Computed properties of La4Te2SeS (P2/m)

The starting structure is a calculated one from the Alexandria database (agm004820548).

The DFT code relaxed the cell in r2SCAN, with the DFT code's soft PAW datasets, plane waves to 500 eV, Gaussian smearing of 0.1 eV. A copy was also relaxed with the hybrid HSE06 and PBEsol.

Computing times, on virtual CPUs of a shared Intel Xeon server
Method | k-points | One run
r2SCAN | 5×9×5 | 4 min on 1 CPU
PBEsol | 5×9×5 | 2.2 min on 1 CPU
r2SCAN+SOC | 5×9×5 | 5.4 min on 6 CPUs
HSE06 | 4×7×4 | 2.6 min on 4 CPUs
HSEsol | 4×7×4 | 2.1 min on 4 CPUs
One run is the wall time to compute the 8-atom cell from scratch, at fixed geometry with those k-points, plus any analysis of its bands, orbitals and charges, which differs between methods.

The formation energy's elemental references include the S8 molecule. HSE06 tends to make a metal's bands too wide and its moments too large, so a GGA is often nearer to measurement. The density of states is a broadened average over interpolated bands, and can be 20% or more from the value at the Fermi level itself.

data_La4Te2SeS
_symmetry_space_group_name_H-M 'P2/m'
_symmetry_Int_Tables_number 10
_cell_length_a 7.611
_cell_length_b 4.38
_cell_length_c 7.75
_cell_angle_alpha 90
_cell_angle_beta 108.99
_cell_angle_gamma 90
loop_
_atom_site_label
_atom_site_fract_x
_atom_site_fract_y
_atom_site_fract_z
S1 0.5 0 0.5
Se1 0 0.5 0.5
Te1 0 0 0
Te2 0.5 0.5 0
La1 0.2481 0 0.7174
La2 0.2705 0.5 0.2868

Formation energy (eV/atom): r2SCAN gives −2.096, HSE06 gives −2.054, PBEsol gives −1.871
Volume per atom (Å³): r2SCAN gives 30.54, HSE06 gives 30.08, PBEsol gives 29.13
Bulk modulus (GPa): r2SCAN gives 65, HSE06 gives 67, PBEsol gives 70
Density of states within 0.4 eV of E_F (states/eV per atom): r2SCAN gives 0.51, HSE06 gives 0.37, PBEsol gives 0.53
Shear modulus (GPa): r2SCAN gives 33, HSE06 gives 33, PBEsol gives 33
Debye temperature from elasticity (K): r2SCAN gives 242, HSE06 gives 244, PBEsol gives 241

It has no band gap in r2SCAN. It has none in HSE06 or HSEsol either.

At 0 K, PBEsol finds no imaginary vibration at the zone centre.